Relaxed structures: PbMgSeTe

In PbMgSeTe, every Pb atom was replaced by Zn or Sn. Each began in the structure of PbMgSeTe, and the atoms and the lattice relaxed within its symmetry.

PbMgSeTe (P3m1), relaxed in r2SCAN (VASP):
{"group": "P3m1", "cell": {"a": 4.665, "c": 7.795}, "sites": [["Mg", "1a", 0, 0, 0.5139], ["Pb", "1c", "2/3", "1/3", 0.9869], ["Se", "1a", 0, 0, 0.8448], ["Te", "1c", "2/3", "1/3", 0.4061]]}

PbMgSeTe (P3m1), relaxed in PBE (VASP):
{"group": "P3m1", "cell": {"a": 4.721, "c": 7.791}, "sites": [["Mg", "1a", 0, 0, 0.5135], ["Pb", "1c", "2/3", "1/3", 0.9855], ["Se", "1a", 0, 0, 0.8472], ["Te", "1c", "2/3", "1/3", 0.4055]]}

PbMgSeTe (P3m1), relaxed in RPBE (GPAW):
{"group": "P3m1", "cell": {"a": 4.756, "c": 7.93}, "sites": [["Mg", "1a", 0, 0, 0.5143], ["Pb", "1c", "2/3", "1/3", 0.9861], ["Se", "1a", 0, 0, 0.8465], ["Te", "1c", "2/3", "1/3", 0.4049]]}

ZnMgSeTe (P3m1), relaxed in r2SCAN (VASP):
{"group": "P3m1", "cell": {"a": 4.258, "c": 7.076}, "sites": [["Mg", "1a", 0, 0, 0.5213], ["Se", "1a", 0, 0, 0.8842], ["Te", "1c", "2/3", "1/3", 0.3592], ["Zn", "1c", "2/3", "1/3", 0.987]]}

ZnMgSeTe (P3m1), relaxed in RPBE (GPAW):
{"group": "P3m1", "cell": {"a": 4.361, "c": 7.202}, "sites": [["Mg", "1a", 0, 0, 0.5195], ["Se", "1a", 0, 0, 0.8833], ["Te", "1c", "2/3", "1/3", 0.3612], ["Zn", "1c", "2/3", "1/3", 0.9877]]}

SnMgSeTe (P3m1), relaxed in PBE (VASP):
{"group": "P3m1", "cell": {"a": 4.935, "c": 6.556}, "sites": [["Mg", "1a", 0, 0, 0.506], ["Se", "1a", 0, 0, 0.9045], ["Sn", "1c", "2/3", "1/3", 0.9338], ["Te", "1c", "2/3", "1/3", 0.4075]]}

SnMgSeTe (P3m1), relaxed in RPBE (GPAW):
{"group": "P3m1", "cell": {"a": 4.975, "c": 6.687}, "sites": [["Mg", "1a", 0, 0, 0.5078], ["Se", "1a", 0, 0, 0.8999], ["Sn", "1c", "2/3", "1/3", 0.9376], ["Te", "1c", "2/3", "1/3", 0.4064]]}

SnMgSeTe (P3m1), held on the lattice of PbMgSeTe, relaxed in r2SCAN (VASP):
{"group": "P3m1", "cell": {"a": 4.664, "c": 7.797}, "sites": [["Mg", "1a", 0, 0, 0.5151], ["Se", "1a", 0, 0, 0.8505], ["Sn", "1c", "2/3", "1/3", 0.9821], ["Te", "1c", "2/3", "1/3", 0.4039]]}

SnMgSeTe (P3m1), held on the lattice of PbMgSeTe, relaxed in PBE (VASP):
{"group": "P3m1", "cell": {"a": 4.721, "c": 7.791}, "sites": [["Mg", "1a", 0, 0, 0.5151], ["Se", "1a", 0, 0, 0.8534], ["Sn", "1c", "2/3", "1/3", 0.981], ["Te", "1c", "2/3", "1/3", 0.4022]]}

SnMgSeTe (P3m1), held on the lattice of PbMgSeTe, relaxed in RPBE (GPAW):
{"group": "P3m1", "cell": {"a": 4.757, "c": 7.929}, "sites": [["Mg", "1a", 0, 0, 0.5153], ["Se", "1a", 0, 0, 0.8521], ["Sn", "1c", "2/3", "1/3", 0.9819], ["Te", "1c", "2/3", "1/3", 0.4024]]}
